Relaxed structures: CuSn2Sb3

In CuSn2Sb3, one Sn atom in 12 (site 2 of 2) was replaced by Ga or Pb. All runs used one cell of 36 atoms, in which the atoms and the lattice relaxed.

CuSn2Sb3 (Cc), relaxed in HSE06:
{"group": "Cc", "cell": {"a": 7.751, "b": 13.422, "c": 7.765, "beta": 109.64}, "sites": [["Cu", "4a", 0.0002, 0.0808, 0.0005], ["Sb", "4a", 0.0917, 0.0693, 0.3467], ["Sb", "4a", 0.1054, 0.2378, 0.8759], ["Sb", "4a", 0.1463, 0.4176, 0.375], ["Sn", "4a", 0.4759, 0.0822, 0.4861], ["Sn", "4a", 0.4943, 0.2538, 0.9865]]}

Ga substituting for Sn (site 2 of 2) in CuSn2Sb3 (Cc), 1 in 12, relaxed in r2SCAN:
36
Lattice="1.2583 -6.6875 7.2608 1.2578 6.687 7.2605 -10.3358 0.0002 7.2188" pbc="T T T"
Sb -0.19 0.896 2.489
Cu -1.302 -1.063 3.648
Sb -1.344 -0.892 6.173
Sb -4.989 1.113 6.353
Sb -1.461 3.155 6.357
Sn -2.589 -3.244 7.126
Sn -6.623 -1.101 7.124
Ga 1.108 -1.094 7.16
Cu -2.589 1.056 7.22
Sb -2.795 0.886 9.735
Sb 1.422 -1.11 9.845
Sb -2.768 -3.16 9.982
Sb -6.308 -1.118 9.971
Sb -6.653 3.529 9.989
Sb 1.078 3.537 10.002
Sb -2.423 5.579 9.994
Sn -4.062 -5.587 10.77
Sn -7.802 -3.408 10.808
Sn -0.03 -3.383 10.764
Sn -7.921 1.09 10.797
Sn -0.165 1.072 10.76
Sn -3.921 3.272 10.773
Cu -3.921 -1.082 10.867
Sb -7.985 5.798 13.341
Sb -4.12 -0.9 13.381
Sb -7.679 0.991 13.642
Sb 0.135 1.109 13.613
Sb -4.074 3.145 13.624
Sb -8.021 -3.404 13.652
Sn -5.271 -3.289 14.395
Sn -1.491 -1.101 14.406
Sn -9.061 3.379 14.37
Cu -9.065 -5.573 14.455
Cu -5.271 1.078 14.478
Sb -5.429 0.899 16.996
Cu -6.579 -1.079 18.086

Ga substituting for Sn (site 2 of 2) in CuSn2Sb3 (Cc), 1 in 12, relaxed in PBEsol:
36
Lattice="1.2457 -6.6505 7.2237 1.246 6.651 7.2241 -10.2766 0 7.1894" pbc="T T T"
Sb -0.204 0.877 2.468
Cu -1.292 -1.061 3.636
Sb -1.351 -0.874 6.135
Sb -4.946 1.105 6.327
Sb -1.46 3.132 6.33
Sn -2.577 -3.227 7.092
Sn -6.589 -1.093 7.092
Ga 1.092 -1.084 7.123
Cu -2.573 1.054 7.192
Sb -2.797 0.868 9.681
Sb 1.421 -1.102 9.793
Sb -2.763 -3.136 9.936
Sb -6.26 -1.111 9.929
Sb -6.624 3.517 9.945
Sb -2.398 5.55 9.947
Sb 1.059 3.526 9.952
Sn -4.047 -5.56 10.718
Sn -0.034 -3.365 10.711
Sn -7.882 1.082 10.748
Sn -0.173 1.065 10.708
Sn -3.901 3.255 10.72
Sn -7.759 -3.391 10.757
Cu -3.899 -1.079 10.823
Sb -4.118 -0.88 13.312
Sb -7.956 5.781 13.271
Sb 0.144 1.103 13.55
Sb -7.988 -3.386 13.592
Sb -7.628 0.981 13.584
Sb -4.063 3.122 13.56
Sn -5.245 -3.272 14.325
Sn -1.494 -1.091 14.334
Sn -9.009 3.362 14.302
Cu -9.009 -5.538 14.394
Cu -5.244 1.078 14.415
Sb -5.42 0.878 16.907
Cu -6.548 -1.077 18.007

Ga substituting for Sn (site 2 of 2) in CuSn2Sb3 (Cc), 1 in 12, relaxed in HSE06:
36
Lattice="1.2626 -6.6892 7.2604 1.2623 6.6883 7.2597 -10.3351 -0.0002 7.2119" pbc="T T T"
Sb -0.181 0.918 2.513
Cu -1.303 -1.074 3.648
Sb -1.345 -0.912 6.188
Sb -5.01 1.113 6.339
Sb -1.449 3.18 6.344
Sn -2.584 -3.254 7.119
Sn -6.621 -1.101 7.118
Ga 1.106 -1.091 7.156
Cu -2.589 1.066 7.219
Sb 1.413 -1.108 9.844
Sb -2.78 0.908 9.753
Sb -2.753 -3.186 9.968
Sb -6.323 -1.115 9.956
Sb -6.638 3.504 9.972
Sb 1.094 3.512 9.992
Sb -2.44 5.581 9.977
Sn -4.059 -5.591 10.764
Sn -7.798 -3.401 10.797
Sn -0.025 -3.374 10.759
Sn -7.92 1.088 10.789
Sn -0.16 1.069 10.758
Sn -3.916 3.279 10.764
Cu -3.914 -1.093 10.867
Sb -4.106 -0.92 13.399
Sb -7.97 5.772 13.361
Sb -8.001 -3.388 13.633
Sb -7.687 0.995 13.624
Sb 0.126 1.106 13.601
Sb -4.054 3.172 13.607
Sn -5.265 -3.296 14.385
Sn -1.486 -1.1 14.398
Sn -9.058 3.368 14.359
Cu -9.054 -5.568 14.453
Cu -5.261 1.091 14.476
Sb -5.411 0.92 17.012
Cu -6.567 -1.09 18.088

Pb substituting for Sn (site 2 of 2) in CuSn2Sb3 (Cc), 1 in 12, relaxed in r2SCAN:
36
Lattice="1.2499 -6.7196 7.3199 1.25 6.7203 7.3205 -10.4128 0.0002 7.3029" pbc="T T T"
Sb -0.2 0.908 2.526
Cu -1.327 -1.084 3.635
Sb -1.628 -0.899 6.133
Sb -5.041 1.109 6.409
Sb -1.498 3.164 6.434
Sn -2.67 -3.297 7.222
Sn -6.674 -1.106 7.214
Pb 1.066 -1.104 7.208
Cu 1.238 -5.649 7.326
Cu -2.658 1.08 7.321
Sb -2.838 0.905 9.839
Sb -2.813 -3.166 10.083
Sb -6.356 -1.11 10.07
Sb 1.427 -1.11 10.139
Sb 1.081 3.544 10.085
Sb -6.7 3.556 10.057
Sb -2.471 5.609 10.061
Sn -4.096 -5.613 10.869
Sn -7.84 -3.435 10.863
Sn -0.075 -3.421 10.898
Sn -7.979 1.119 10.863
Sn -0.21 1.108 10.894
Sn -3.966 3.299 10.874
Cu -3.961 -1.076 10.961
Sb -4.161 -0.906 13.476
Sb -8.051 5.824 13.489
Sb -7.999 -3.597 13.711
Sb 0.093 1.124 13.747
Sb -7.646 1.153 13.708
Sb -4.151 3.168 13.734
Sn -5.282 -3.298 14.518
Sn -1.535 -1.106 14.526
Sn -9.167 3.429 14.524
Cu -5.269 1.07 14.62
Sb -5.471 0.896 17.135
Cu -6.581 -1.075 18.294

Pb substituting for Sn (site 2 of 2) in CuSn2Sb3 (Cc), 1 in 12, relaxed in PBEsol:
36
Lattice="1.235 -6.6776 7.277 1.2369 6.683 7.2816 -10.3585 0.001 7.2728" pbc="T T T"
Sb -0.212 0.888 2.507
Cu -1.315 -1.083 3.621
Sb -1.643 -0.874 6.092
Sb -5 1.101 6.383
Sb -1.499 3.144 6.401
Sn -2.663 -3.273 7.18
Sn -6.647 -1.094 7.179
Pb 1.045 -1.092 7.166
Cu 1.225 -5.609 7.292
Cu -2.641 1.086 7.294
Sb -2.841 0.887 9.784
Sb -2.81 -3.139 10.029
Sb -6.313 -1.102 10.024
Sb -6.674 3.542 10.008
Sb 1.061 3.53 10.029
Sb -2.449 5.578 10.015
Sb 1.426 -1.1 10.082
Sn -4.084 -5.58 10.813
Sn -7.803 -3.415 10.81
Sn -0.082 -3.399 10.835
Sn -7.942 1.112 10.812
Sn -0.219 1.1 10.834
Sn -3.95 3.282 10.819
Cu -3.943 -1.073 10.909
Sb -4.163 -0.881 13.396
Sb -8.031 5.812 13.415
Sb -7.974 -3.577 13.646
Sb -7.601 1.145 13.646
Sb 0.094 1.121 13.676
Sb -4.148 3.147 13.666
Sn -5.263 -3.275 14.439
Sn -1.544 -1.092 14.447
Sn -9.123 3.414 14.451
Cu -5.246 1.069 14.554
Sb -5.465 0.879 17.042
Cu -6.552 -1.07 18.205

Pb substituting for Sn (site 2 of 2) in CuSn2Sb3 (Cc), 1 in 12, relaxed in HSE06:
36
Lattice="1.2513 -6.7219 7.3259 1.2481 6.7175 7.3224 -10.3997 0.0006 7.3051" pbc="T T T"
Sb -0.195 0.933 2.55
Cu -1.315 -1.097 3.649
Sb -1.613 -0.929 6.165
Sb -5.051 1.104 6.398
Sb -1.486 3.192 6.42
Sn -2.667 -3.313 7.224
Sn -6.668 -1.103 7.214
Pb 1.067 -1.101 7.21
Cu 1.244 -5.638 7.342
Cu -2.644 1.091 7.335
Sb -2.827 0.928 9.867
Sb -6.682 3.526 10.046
Sb -2.799 -3.197 10.076
Sb -6.367 -1.107 10.061
Sb 1.407 -1.11 10.126
Sb 1.09 3.511 10.074
Sb -2.486 5.609 10.054
Sn -4.092 -5.619 10.874
Sn -7.828 -3.424 10.862
Sn -0.072 -3.413 10.899
Sn -7.974 1.115 10.864
Sn -0.213 1.102 10.897
Sn -3.96 3.308 10.872
Cu -3.949 -1.089 10.977
Sb -4.147 -0.937 13.508
Sb -8.036 5.799 13.516
Sb -7.982 -3.566 13.703
Sb -7.656 1.149 13.701
Sb 0.074 1.115 13.742
Sb -4.138 3.194 13.721
Sn -5.272 -3.315 14.523
Sn -1.533 -1.109 14.534
Sn -9.155 3.418 14.526
Cu -5.254 1.076 14.635
Sb -5.456 0.918 17.165
Cu -6.563 -1.089 18.311
